Triclinic V2Se3SN6Cl4 from first principles

This crystal was modelled from VS2N3Cl2 (P-1) by replacing 75% of the S by Se in an ordered pattern.

The geometry is from r2SCAN+D3(BJ) (VASP, 520 eV cutoff). Values from the hybrid HSE06+D3 (VASP) follow a separate relaxation.

Computing times, on virtual CPUs of a shared Intel Xeon server
Method | k-points | One run
r2SCAN+D3(BJ) (VASP) | 4×4×3 | not given
r2SCAN+D3(BJ) (GPAW) | 4×4×3 | 38 min on 8 CPUs
r2SCAN (VASP) | 4×4×3 | not given
HSE06+D3 (VASP) | 3×3×2 | not given
M05 (VASP) | 3×2×2 | not given
One run is the wall time to compute the 16-atom cell from scratch, at fixed geometry with those k-points, plus any analysis of its bands, orbitals and charges, which differs between methods. Semilocal runs correct the energies, forces and stresses of HSE06+D3 (VASP) for a coarse k-mesh, and a single run's time leaves them out.

The formation energy's elemental references include the S8 molecule. HSE06+D3 (VASP): In tests on layered crystals, this functional mostly had a layer's own lattice within 1%, but put the layers 2 to 3% too far apart. The HSE06+D3 k-mesh is coarse, which can put its gap about 0.05 eV off.

Band gap (eV): r2SCAN+D3(BJ) gives 0.80, HSE06+D3 gives 1.70
Formation energy (eV/atom): r2SCAN+D3(BJ) gives −0.283
Volume per atom (Å³): r2SCAN+D3(BJ) gives 18.88, HSE06+D3 gives 20.10

In r2SCAN+D3(BJ) the gap is indirect; the valence edge is mainly Se p and V d; the conduction edge is mainly V d and Se p. M05 typically makes a semiconductor's gap 0.8 eV too wide. The hybrid M05 in the program VASP disagrees on the band gap, giving 2.27 eV.

At 0 K, the machine-learned potential PET-OMat-S+D3(BJ) finds no imaginary vibration in a supercell of 32 atoms. Its r2SCAN+D3(BJ) energy of mixing from VS2N3Cl2 and VSe2N3Cl2 in the P-1 structure is −8 meV/atom.

The crystal is triclinic, P1 (No. 1), with a = 5.673 Å, b = 7.048 Å, c = 7.808 Å, α = 97.7°, β = 98.6°, γ = 97.6°. Its sites are N (0.028, 0.749, 0.925), (0.983, 0.260, 0.065), (0.067, 0.924, 0.645), (0.936, 0.073, 0.367), (0.351, 0.299, 0.352), (0.649, 0.700, 0.648); S (0.184, 0.881, 0.828); Se (0.792, 0.111, 0.160), (0.278, 0.378, 0.150), (0.726, 0.624, 0.852); Cl (0.196, 0.378, 0.705), (0.810, 0.625, 0.297), (0.378, 0.873, 0.327), (0.625, 0.125, 0.676); V (0.237, 0.150, 0.482), (0.759, 0.850, 0.520).